Relaxed structures: In4AlP4Sb

In In4AlP4Sb, one P atom in 12 (next to 4 In) was replaced by Ge, As or Se. All runs used one cell of 30 atoms, in which the atoms and the lattice relaxed.

In4AlP4Sb (I-4m2), relaxed in r2SCAN:
{"group": "I-4m2", "cell": {"a": 4.2, "c": 29.761}, "sites": [["Al", "2b", 0, 0, 0.5], ["In", "4e", 0, 0, 0.0909], ["In", "4e", 0, 0, 0.3102], ["P", "4f", 0, 0.5, 0.1404], ["P", "4f", 0, 0.5, 0.5411], ["Sb", "2d", 0, 0.5, 0.75]]}

Ge substituting for P (next to 4 In) in In4AlP4Sb (I-4m2), 1 in 12, relaxed in r2SCAN:
30
Lattice="4.1501 4.208 0 4.1509 -8.4168 0 -2.0751 -2.104 -15.1343" pbc="T T T"
Al 0.002 -4.204 -15.124
Al 4.151 -4.209 -15.112
Al -0.002 -0.004 -15.124
P 4.156 -6.316 -13.887
P 0 -2.104 -13.893
P 4.145 -2.101 -13.887
In 2.076 -6.313 -12.399
In 2.069 -2.1 -12.396
In 2.081 2.099 -12.396
P 2.087 -8.418 -10.916
P 2.064 -4.207 -10.916
P 2.075 0 -10.913
In 4.151 -4.209 -9.45
In 0.009 0.008 -9.418
In 4.142 -0.008 -9.418
Sb 4.156 -6.288 -7.607
Sb 0 -2.104 -7.621
Sb 4.145 -2.129 -7.607
In 2.076 -6.313 -5.697
In 6.235 -6.289 -5.694
In 2.067 -2.128 -5.694
Ge 2.075 0 -4.256
P 2.087 -4.231 -4.245
P 6.214 -4.186 -4.245
In 4.151 -4.209 -2.723
In -0.001 -0.002 -2.71
In 4.151 0.002 -2.71
P 4.137 -6.304 -1.223
P 4.164 -2.113 -1.223
P 4.15 2.104 -1.21

Ge substituting for P (next to 4 In) in In4AlP4Sb (I-4m2), 1 in 12, relaxed in PBEsol:
30
Lattice="4.1366 4.1856 0 4.1374 -8.3721 0 -2.0683 -2.0928 -15.0586" pbc="T T T"
Al 0.003 -4.181 -15.049
Al 4.137 -4.186 -15.035
Al -0.003 -0.004 -15.049
P 4.144 -6.283 -13.816
P 0 -2.093 -13.822
P 4.13 -2.089 -13.816
In 2.069 -6.279 -12.34
In 2.061 -2.087 -12.333
In 2.076 2.087 -12.333
P 2.083 -8.373 -10.862
P 2.055 -4.185 -10.862
P 2.068 0 -10.856
In 4.146 -8.361 -9.371
In 4.137 -4.186 -9.412
In 4.128 -0.011 -9.371
Sb 4.145 -6.25 -7.563
Sb 0 -2.093 -7.579
Sb 4.13 -2.123 -7.563
In 2.069 -6.279 -5.672
In 6.216 -6.25 -5.669
In 2.058 -2.122 -5.669
P 2.078 -4.209 -4.222
P 6.197 -4.163 -4.222
Ge 2.068 0 -4.232
In 4.133 -8.374 -2.694
In 4.137 -4.186 -2.715
In 4.142 0.001 -2.694
P 4.123 -6.269 -1.22
P 4.151 -2.103 -1.22
P 4.137 2.093 -1.205

As substituting for P (next to 4 In) in In4AlP4Sb (I-4m2), 1 in 12, relaxed in r2SCAN:
30
Lattice="4.2098 4.21 0 4.2097 -8.4199 0 -2.1049 -2.105 -14.9107" pbc="T T T"
Al 0.003 -4.206 -14.898
Al 4.21 -4.21 -14.894
Al -0.003 -0.004 -14.898
P 4.211 -6.317 -13.679
P 0 -2.105 -13.68
P 4.209 -2.103 -13.679
In 2.105 -6.315 -12.199
In 2.103 -2.105 -12.201
In 2.107 2.105 -12.201
P 2.109 -8.421 -10.729
P 2.101 -4.209 -10.729
P 2.105 0 -10.735
In 4.21 -4.21 -9.266
In 0.008 0.006 -9.26
In 4.202 -0.006 -9.26
Sb 4.193 -6.307 -7.47
Sb 0 -2.105 -7.484
Sb 4.226 -2.113 -7.47
In 2.105 -6.315 -5.654
In 6.312 -6.256 -5.704
In 2.107 -2.164 -5.704
P 2.115 -4.221 -4.179
P 6.304 -4.199 -4.179
As 2.105 0 -4.202
In 4.172 -8.42 -2.676
In 4.21 -4.21 -2.702
In 4.247 0 -2.676
P 4.204 -6.308 -1.207
P 4.215 -2.112 -1.207
P 4.21 2.105 -1.2

As substituting for P (next to 4 In) in In4AlP4Sb (I-4m2), 1 in 12, relaxed in PBEsol:
30
Lattice="4.1941 4.1942 0 4.1937 -8.388 0 -2.097 -2.0971 -14.8262" pbc="T T T"
Al 0.003 -4.19 -14.814
Al 4.194 -4.194 -14.809
Al -0.003 -0.004 -14.814
P 4.195 -6.293 -13.6
P 0 -2.097 -13.602
P 4.193 -2.095 -13.6
In 2.097 -6.291 -12.131
In 2.095 -2.097 -12.133
In 2.099 2.098 -12.133
P 2.102 -8.39 -10.67
P 2.092 -4.192 -10.67
P 2.097 0 -10.675
In 4.194 -4.194 -9.218
In 0.009 0.007 -9.211
In 4.185 -0.007 -9.211
Sb 4.174 -6.282 -7.428
Sb 0 -2.097 -7.443
Sb 4.213 -2.106 -7.428
In 6.288 -6.228 -5.672
In 2.1 -2.16 -5.672
In 2.097 -6.291 -5.616
P 2.107 -4.205 -4.154
P 6.281 -4.183 -4.154
As 2.097 0 -4.18
In 4.156 -8.388 -2.658
In 4.194 -4.194 -2.686
In 4.232 0 -2.658
P 4.188 -6.284 -1.201
P 4.2 -2.104 -1.201
P 4.194 2.097 -1.193

Se substituting for P (next to 4 In) in In4AlP4Sb (I-4m2), 1 in 12, relaxed in r2SCAN:
30
Lattice="4.2304 4.2335 0 4.2285 -8.4651 0 -2.1152 -2.1168 -14.9241" pbc="T T T"
Al 4.223 -8.469 -14.89
Al 0.005 -4.229 -14.89
Al 4.229 -4.232 -14.892
P 4.229 -6.35 -13.698
P 0 -2.116 -13.701
P 4.229 -2.114 -13.698
In 2.114 -6.349 -12.212
In 2.112 -2.119 -12.221
In 2.118 2.12 -12.221
P 2.115 0 -10.767
P 2.119 -8.468 -10.75
P 2.109 -4.23 -10.75
In 4.229 -4.232 -9.291
In 0.015 0.008 -9.298
In 4.215 -0.008 -9.298
Sb 4.19 -6.347 -7.488
Sb 0 -2.116 -7.511
Sb 4.269 -2.117 -7.488
In 6.333 -6.214 -5.761
In 2.125 -2.251 -5.761
In 2.114 -6.349 -5.647
P 2.126 -4.246 -4.171
P 6.332 -4.219 -4.171
Se 2.115 0 -4.19
In 4.229 -4.232 -2.694
In 4.126 -8.46 -2.615
In 4.333 -0.005 -2.615
P 4.227 -6.332 -1.19
P 4.231 -2.133 -1.19
P 4.23 2.117 -1.177

Se substituting for P (next to 4 In) in In4AlP4Sb (I-4m2), 1 in 12, relaxed in PBEsol:
30
Lattice="4.2147 4.2164 0 4.2125 -8.4306 0 -2.1074 -2.1082 -14.8273" pbc="T T T"
Al 4.207 -8.433 -14.793
Al 0.005 -4.213 -14.793
Al 4.213 -4.215 -14.797
P 4.212 -6.324 -13.607
P 0 -2.108 -13.61
P 4.214 -2.106 -13.607
In 2.106 -6.323 -12.134
In 2.104 -2.111 -12.144
In 2.11 2.112 -12.144
P 2.11 -8.434 -10.68
P 2.102 -4.212 -10.68
P 2.107 0 -10.698
In 4.213 -4.215 -9.233
In 0.014 0.008 -9.241
In 4.2 -0.008 -9.241
Sb 0 -2.108 -7.464
Sb 4.167 -6.322 -7.44
Sb 4.259 -2.108 -7.44
In 6.307 -6.191 -5.725
In 2.12 -2.239 -5.725
In 2.106 -6.323 -5.601
Se 2.107 0 -4.168
P 2.12 -4.226 -4.142
P 6.307 -4.204 -4.142
In 4.213 -4.215 -2.673
In 4.112 -8.426 -2.597
In 4.315 -0.004 -2.597
P 4.211 -6.305 -1.182
P 4.215 -2.125 -1.182
P 4.214 2.109 -1.168
